Relaxed structures: Ta2W2O11

Sheets with different numbers of (0001) layers were taken from layered Ta2W2O11, stacked as in the bulk. Indices refer to the conventional cell of the ordered crystal (R-3m). Each sheet stands free in vacuum, and its atoms and in-plane lattice relaxed.

Ta2W2O11 (R-3m), relaxed in r2SCAN+D3(BJ):
{"group": "R-3m", "cell": {"a": 5.644, "c": 25.189}, "sites": [["O", "6c", 0, 0, 0.3167], ["O", "9d", 0, 0.5, 0.5], ["O", "18h", 0.0109, 0.5055, 0.7428], ["Ta", "6c", 0, 0, 0.1274], ["W", "6c", 0, 0, 0.3851]]}

A sheet of Ta2W2O11 (R-3m), 1 layer, relaxed in r2SCAN+D3(BJ):
15
Lattice="5.6768 0 0 -2.8384 4.9163 0 0 0 22.2502" pbc="T T F"
O 2.838 1.639 6.557
W 2.838 1.639 8.255
O 1.367 0.789 8.852
O 4.31 0.789 8.852
O 2.838 3.338 8.852
Ta 0 0 10.139
O 0 1.639 11.125
O -1.419 4.097 11.125
O 1.419 4.097 11.125
Ta 0 3.278 12.111
O -1.367 2.488 13.399
O 1.367 2.488 13.399
O 0 4.856 13.399
W 2.838 1.639 13.996
O 2.838 1.639 15.693

A sheet of Ta2W2O11 (R-3m), 1 layer, relaxed in rVV10:
15
Lattice="5.7444 0 0 -2.8722 4.9748 0 0 0 22.2502" pbc="T T F"
O 2.872 1.658 6.5
W 2.872 1.658 8.221
O 1.382 0.798 8.825
O 4.362 0.798 8.825
O 2.872 3.379 8.825
Ta 0 0 10.127
O 0 1.658 11.125
O -1.436 4.146 11.125
O 1.436 4.146 11.125
Ta 0 3.317 12.123
O -1.382 2.519 13.425
O 1.382 2.519 13.425
O 0 4.912 13.425
W 2.872 1.658 14.029
O 2.872 1.658 15.751

A sheet of Ta2W2O11 (R-3m), 2 layers, relaxed in r2SCAN+D3(BJ):
30
Lattice="5.6623 0 0 -2.8311 4.9037 0 0 0 30.884" pbc="T T F"
O 2.831 1.635 6.681
W 2.831 1.635 8.379
O 1.362 0.786 8.98
O 4.301 0.786 8.98
O 2.831 3.331 8.98
Ta 0 0 10.272
O 0 1.637 11.256
O -1.413 4.085 11.256
O 1.413 4.085 11.256
Ta 0 3.269 12.245
O -1.371 2.478 13.531
O 1.371 2.478 13.531
O 0 4.852 13.531
W 2.831 1.635 14.139
O 0 0 15.023
O 2.831 1.635 15.861
W 0 0 16.745
O 0 1.686 17.353
O -1.371 4.061 17.353
O 1.371 4.061 17.353
Ta 0 3.269 18.639
O -1.413 2.453 19.628
O 1.413 2.453 19.628
O 0 4.901 19.628
Ta 2.831 1.635 20.612
O 1.469 0.848 21.904
O 4.193 0.848 21.904
O 2.831 3.207 21.904
W 0 0 22.505
O 0 0 24.203

A sheet of Ta2W2O11 (R-3m), 2 layers, relaxed in rVV10:
30
Lattice="5.7273 0 0 -2.8636 4.96 0 0 0 30.884" pbc="T T F"
O 2.864 1.653 6.6
W 2.864 1.653 8.322
O 1.375 0.794 8.929
O 4.352 0.794 8.929
O 2.864 3.372 8.929
Ta 0 0 10.238
O 0 1.656 11.236
O -1.43 4.132 11.236
O 1.43 4.132 11.236
Ta 0 3.307 12.238
O -1.385 2.507 13.539
O 1.385 2.507 13.539
O 0 4.906 13.539
W 2.864 1.653 14.154
O 0 0 14.983
O 2.864 1.653 15.901
W 0 0 16.73
O 0 1.707 17.345
O -1.385 4.106 17.345
O 1.385 4.106 17.345
Ta 0 3.307 18.646
O -1.43 2.481 19.648
O 1.43 2.481 19.648
O 0 4.957 19.648
Ta 2.864 1.653 20.646
O 1.488 0.859 21.955
O 4.239 0.859 21.955
O 2.864 3.241 21.955
W 0 0 22.562
O 0 0 24.284
